Relaxed structures: Hf3Au2Al

In Hf3Au2Al, one Au atom in 8 was replaced by Cu, Ag or Cd. All runs used one cell of 24 atoms, in which the atoms and the lattice relaxed.

Hf3Au2Al (Fd-3m), relaxed in r2SCAN+D3(BJ):
{"group": "Fd-3m", "origin": 2, "cell": {"a": 12.181}, "sites": [["Al", "16c", 0, 0, 0], ["Au", "32e", 0.0366, 0.0366, 0.2134], ["Hf", "48f", 0.0702, 0.375, 0.875]]}

Cu substituting for Au in Hf3Au2Al (Fd-3m), 1 in 8, relaxed in r2SCAN:
{"group": "R3m", "cell": {"a": 8.619, "c": 21.099}, "sites": [["Al", "3a", 0, 0, 0.6242], ["Al", "9b", 0.1691, 0.3382, 0.4595], ["Au", "3a", 0, 0, 0.412], ["Au", "9b", 0.1002, 0.5501, 0.3876], ["Au", "9b", 0.2144, 0.4289, 0.1961], ["Cu", "3a", 0, 0, 0.8354], ["Hf", "9b", 0.0714, 0.5357, 0.9826], ["Hf", "9b", 0.0748, 0.5374, 0.7319], ["Hf", "9b", 0.2, 0.4001, 0.852], ["Hf", "9b", 0.2075, 0.4149, 0.5998]]}

Cu substituting for Au in Hf3Au2Al (Fd-3m), 1 in 8, relaxed in PBEsol:
{"group": "R3m", "cell": {"a": 8.558, "c": 20.973}, "sites": [["Al", "3a", 0, 0, 0.3757], ["Al", "9b", 0.0054, 0.5027, 0.8738], ["Au", "3a", 0, 0, 0.5875], ["Au", "9b", 0.0977, 0.5489, 0.1374], ["Au", "9b", 0.2173, 0.4345, 0.9459], ["Cu", "3a", 0, 0, 0.1648], ["Hf", "9b", 0.0681, 0.534, 0.4812], ["Hf", "9b", 0.0819, 0.541, 0.7335], ["Hf", "9b", 0.2027, 0.4055, 0.351], ["Hf", "9b", 0.2041, 0.4082, 0.6014]]}

Cu substituting for Au in Hf3Au2Al (Fd-3m), 1 in 8, relaxed in r2SCAN+D3(BJ):
{"group": "R3m", "cell": {"a": 8.579, "c": 20.993}, "sites": [["Al", "3a", 0, 0, 0.6242], ["Al", "9b", 0.1692, 0.3384, 0.4595], ["Au", "3a", 0, 0, 0.4123], ["Au", "9b", 0.1006, 0.5503, 0.3876], ["Au", "9b", 0.2147, 0.4294, 0.196], ["Cu", "3a", 0, 0, 0.8351], ["Hf", "9b", 0.0718, 0.5359, 0.9825], ["Hf", "9b", 0.075, 0.5375, 0.7319], ["Hf", "9b", 0.2002, 0.4005, 0.8521], ["Hf", "9b", 0.2076, 0.4153, 0.5998]]}

Ag substituting for Au in Hf3Au2Al (Fd-3m), 1 in 8, relaxed in r2SCAN:
{"group": "R3m", "cell": {"a": 8.655, "c": 21.206}, "sites": [["Ag", "3a", 0, 0, 0.1667], ["Al", "3a", 0, 0, 0.3748], ["Al", "9b", 0.1677, 0.3355, 0.2081], ["Au", "3a", 0, 0, 0.5885], ["Au", "9b", 0.0962, 0.5481, 0.1367], ["Au", "9b", 0.2152, 0.4304, 0.9458], ["Hf", "9b", 0.0716, 0.5358, 0.4813], ["Hf", "9b", 0.0765, 0.5382, 0.7322], ["Hf", "9b", 0.2023, 0.4047, 0.3509], ["Hf", "9b", 0.2034, 0.4069, 0.6015]]}

Ag substituting for Au in Hf3Au2Al (Fd-3m), 1 in 8, relaxed in PBEsol:
{"group": "R3m", "cell": {"a": 8.594, "c": 21.064}, "sites": [["Ag", "3a", 0, 0, 0.1663], ["Al", "3a", 0, 0, 0.3748], ["Al", "9b", 0.1674, 0.3349, 0.2082], ["Au", "3a", 0, 0, 0.5882], ["Au", "9b", 0.0983, 0.5491, 0.1369], ["Au", "9b", 0.2159, 0.4318, 0.9458], ["Hf", "9b", 0.0725, 0.5363, 0.4813], ["Hf", "9b", 0.0764, 0.5382, 0.732], ["Hf", "9b", 0.2027, 0.4055, 0.3513], ["Hf", "9b", 0.2036, 0.4071, 0.6015]]}

Ag substituting for Au in Hf3Au2Al (Fd-3m), 1 in 8, relaxed in r2SCAN+D3(BJ):
{"group": "R3m", "cell": {"a": 8.613, "c": 21.105}, "sites": [["Ag", "3a", 0, 0, 0.1666], ["Al", "3a", 0, 0, 0.3748], ["Al", "9b", 0.1676, 0.3352, 0.2081], ["Au", "3a", 0, 0, 0.5884], ["Au", "9b", 0.0968, 0.5484, 0.1368], ["Au", "9b", 0.2155, 0.431, 0.9458], ["Hf", "9b", 0.072, 0.536, 0.4813], ["Hf", "9b", 0.0767, 0.5383, 0.7321], ["Hf", "9b", 0.2026, 0.4052, 0.3511], ["Hf", "9b", 0.2036, 0.4072, 0.6015]]}

Cd substituting for Au in Hf3Au2Al (Fd-3m), 1 in 8, relaxed in r2SCAN:
{"group": "R3m", "cell": {"a": 8.684, "c": 21.212}, "sites": [["Al", "3a", 0, 0, 0.6255], ["Al", "9b", 0.008, 0.504, 0.1246], ["Au", "3a", 0, 0, 0.411], ["Au", "9b", 0.0969, 0.5484, 0.3874], ["Au", "9b", 0.2149, 0.4299, 0.1972], ["Cd", "3a", 0, 0, 0.832], ["Hf", "9b", 0.0714, 0.5357, 0.9825], ["Hf", "9b", 0.0731, 0.5365, 0.732], ["Hf", "9b", 0.2033, 0.4066, 0.8524], ["Hf", "9b", 0.2044, 0.4088, 0.601]]}

Cd substituting for Au in Hf3Au2Al (Fd-3m), 1 in 8, relaxed in PBEsol:
{"group": "R3m", "cell": {"a": 8.622, "c": 21.068}, "sites": [["Al", "3a", 0, 0, 0.6254], ["Al", "9b", 0.0074, 0.5037, 0.1245], ["Au", "3a", 0, 0, 0.4115], ["Au", "9b", 0.0982, 0.5491, 0.3876], ["Au", "9b", 0.2158, 0.4315, 0.1969], ["Cd", "3a", 0, 0, 0.8324], ["Hf", "9b", 0.0723, 0.5361, 0.9822], ["Hf", "9b", 0.0739, 0.5369, 0.7319], ["Hf", "9b", 0.2039, 0.4078, 0.8524], ["Hf", "9b", 0.2045, 0.4091, 0.6014]]}

Cd substituting for Au in Hf3Au2Al (Fd-3m), 1 in 8, relaxed in r2SCAN+D3(BJ):
{"group": "R3m", "cell": {"a": 8.641, "c": 21.11}, "sites": [["Al", "3a", 0, 0, 0.6255], ["Al", "9b", 0.0077, 0.5039, 0.1245], ["Au", "3a", 0, 0, 0.4112], ["Au", "9b", 0.0975, 0.5488, 0.3875], ["Au", "9b", 0.2153, 0.4307, 0.197], ["Cd", "3a", 0, 0, 0.8321], ["Hf", "9b", 0.0718, 0.5359, 0.9824], ["Hf", "9b", 0.0735, 0.5367, 0.732], ["Hf", "9b", 0.2035, 0.4071, 0.8525], ["Hf", "9b", 0.2044, 0.4089, 0.6011]]}
